Relaxed structures: Sn5Ge4Si3

In Sn5Ge4Si3, every Ge atom was replaced by C or Pb. Each began in the structure of Sn5Ge4Si3, and the atoms and the lattice relaxed within its symmetry.

Sn5Ge4Si3 (P3m1), relaxed in SCAN+rVV10 (VASP):
{"group": "P3m1", "cell": {"a": 4.176, "c": 21.007}, "sites": [["Ge", "1a", 0, 0, 0.4931], ["Ge", "1a", 0, 0, 0.6962], ["Ge", "1c", "2/3", "1/3", 0.845], ["Ge", "1c", "2/3", "1/3", 0.9624], ["Si", "1a", 0, 0, 0.1319], ["Si", "1a", 0, 0, 0.8114], ["Si", "1c", "2/3", "1/3", 0.6627], ["Sn", "1a", 0, 0, 0.0078], ["Sn", "1a", 0, 0, 0.3686], ["Sn", "1c", "2/3", "1/3", 0.1741], ["Sn", "1c", "2/3", "1/3", 0.308], ["Sn", "1c", "2/3", "1/3", 0.5389]]}

Sn5C4Si3 (P3m1), unstable to distortion according to a learned potential, relaxed in PBEsol (our DFT code):
{"group": "P3m1", "cell": {"a": 3.242, "c": 22.9}, "sites": [["C", "1a", 0, 0, 0.5393], ["C", "1a", 0, 0, 0.7206], ["C", "1c", "2/3", "1/3", 0.8325], ["C", "1c", "2/3", "1/3", 0.8994], ["Si", "1a", 0, 0, 0.0633], ["Si", "1a", 0, 0, 0.8037], ["Si", "1c", "2/3", "1/3", 0.6945], ["Sn", "1a", 0, 0, 0.4443], ["Sn", "1a", 0, 0, 0.9468], ["Sn", "1c", "2/3", "1/3", 0.17], ["Sn", "1c", "2/3", "1/3", 0.3061], ["Sn", "1c", "2/3", "1/3", 0.5795]]}

Sn5C4Si3 (P3m1), unstable to distortion according to a learned potential, relaxed in SCAN+rVV10 (VASP):
{"group": "P3m1", "cell": {"a": 3.25, "c": 23.111}, "sites": [["C", "1a", 0, 0, 0.5426], ["C", "1a", 0, 0, 0.7218], ["C", "1c", "2/3", "1/3", 0.8322], ["C", "1c", "2/3", "1/3", 0.8991], ["Si", "1a", 0, 0, 0.0605], ["Si", "1a", 0, 0, 0.8039], ["Si", "1c", "2/3", "1/3", 0.6961], ["Sn", "1a", 0, 0, 0.4481], ["Sn", "1a", 0, 0, 0.9454], ["Sn", "1c", "2/3", "1/3", 0.1669], ["Sn", "1c", "2/3", "1/3", 0.3011], ["Sn", "1c", "2/3", "1/3", 0.5824]]}

Sn5Pb4Si3 (P3m1), relaxed in LDA (VASP):
{"group": "P3m1", "cell": {"a": 4.467, "c": 22.315}, "sites": [["Pb", "1a", 0, 0, 0.4812], ["Pb", "1a", 0, 0, 0.6872], ["Pb", "1c", "2/3", "1/3", 0.8457], ["Pb", "1c", "2/3", "1/3", 0.9782], ["Si", "1a", 0, 0, 0.1468], ["Si", "1a", 0, 0, 0.8082], ["Si", "1c", "2/3", "1/3", 0.649], ["Sn", "1a", 0, 0, 0.0303], ["Sn", "1a", 0, 0, 0.3526], ["Sn", "1c", "2/3", "1/3", 0.1804], ["Sn", "1c", "2/3", "1/3", 0.3071], ["Sn", "1c", "2/3", "1/3", 0.5332]]}

Sn5Pb4Si3 (P3m1), relaxed in SCAN+rVV10 (VASP):
{"group": "P3m1", "cell": {"a": 4.466, "c": 22.342}, "sites": [["Pb", "1a", 0, 0, 0.4823], ["Pb", "1a", 0, 0, 0.6875], ["Pb", "1c", "2/3", "1/3", 0.8449], ["Pb", "1c", "2/3", "1/3", 0.9774], ["Si", "1a", 0, 0, 0.1458], ["Si", "1a", 0, 0, 0.808], ["Si", "1c", "2/3", "1/3", 0.6497], ["Sn", "1a", 0, 0, 0.0294], ["Sn", "1a", 0, 0, 0.3538], ["Sn", "1c", "2/3", "1/3", 0.1802], ["Sn", "1c", "2/3", "1/3", 0.3072], ["Sn", "1c", "2/3", "1/3", 0.5338]]}

Sn5Pb4Si3 (P3m1), held on the lattice of Sn5Ge4Si3, relaxed in SCAN+rVV10 (VASP):
{"group": "P3m1", "cell": {"a": 4.173, "c": 21.063}, "sites": [["Pb", "1a", 0, 0, 0.4812], ["Pb", "1a", 0, 0, 0.689], ["Pb", "1c", "2/3", "1/3", 0.8442], ["Pb", "1c", "2/3", "1/3", 0.9746], ["Si", "1a", 0, 0, 0.1463], ["Si", "1a", 0, 0, 0.8089], ["Si", "1c", "2/3", "1/3", 0.6523], ["Sn", "1a", 0, 0, 0.0295], ["Sn", "1a", 0, 0, 0.3543], ["Sn", "1c", "2/3", "1/3", 0.1787], ["Sn", "1c", "2/3", "1/3", 0.3051], ["Sn", "1c", "2/3", "1/3", 0.5361]]}
